Computed properties of BaNiBr6 (R-3m)

BaNiBr6 was modelled from BaNiF6 (R-3m) by replacing F by Br.

Structure relaxed by r2SCAN in the program VASP. Also run on that structure: LAK (VASP). Relaxed separately: PBEsol (VASP) and the machine-learned potential PET-OMAD-S.

Computing times, on virtual CPUs of a shared Intel Xeon server
Method | k-points | One run
r2SCAN (VASP) | 7×7×7 | not given
r2SCAN (GPAW) | 7×7×7 | 4.8 min on 8 CPUs
PBEsol (VASP) | 7×7×7 | not given
LAK (VASP) | 7×7×7 | not given
PET-OMAD-S | n/a | under 1 s on 1 CPU
PBEsol+DMFT (w2dynamics) | 6×6×6 | not given
One run is the wall time to compute the 8-atom cell from scratch, at fixed geometry with those k-points, plus any analysis of its bands, orbitals and charges, which differs between methods. DMFT's k-points and times are for primitive cells, which can have fewer atoms, and one run covers its bands and all the iterations of its loop.

A machine-learned potential finds that this structure, once disturbed, distorts and gains at least 36 meV per atom. The properties listed below are for a state with no moment on Ni. The formation energy's elemental references include the Br2 molecule. The density of states is a broadened average over interpolated bands, and can be 20% or more from the value at the Fermi level itself.

Property | Method and value
Formation energy (eV/atom) | r2SCAN gives −1.217, PBEsol gives −1.094
Volume per atom (Å³) | r2SCAN gives 29.26, PBEsol gives 27.41, PET-OMAD-S gives 27.35
Bulk modulus (GPa) | PET-OMAD-S gives 26
Density of states at E_F (states/eV per atom) | r2SCAN gives 0.31, PBEsol gives 0.37, LAK gives 0.22
Highest phonon at Γ (cm⁻¹) | PET-OMAD-S gives 262

It has no band gap in r2SCAN, and the states at the Fermi level are mainly Br p and Ni d. Dynamical mean-field theory (PBEsol+DMFT in w2dynamics; U = 8.9 eV and J = 0.93 eV on Ni d; a static U of 3 eV on Br p) describes the paramagnet at 600 K. Such results depend on U and J, and some true Mott insulators stay metals. The paramagnet is a semimetal, or has a gap too narrow to survive at this temperature. It has no large unscreened d moment.

At 0 K, local-orbital LDA in the program SIESTA finds it unstable, with imaginary vibration at the zone centre (down to 27i cm⁻¹).

The crystal is trigonal (R-3m). Its primitive cell in POSCAR format:
BaNiBr6
1.0
-4.9997 2.8866 2.7029
0 -5.7732 2.7029
4.9997 2.8866 2.7029
Br Ni Ba
6 1 1
Direct
0.7851 0.4435 0.7851
0.2149 0.5565 0.2149
0.7851 0.7851 0.4435
0.2149 0.2149 0.5565
0.4435 0.7851 0.7851
0.5565 0.2149 0.2149
0.5 0.5 0.5
0 0 0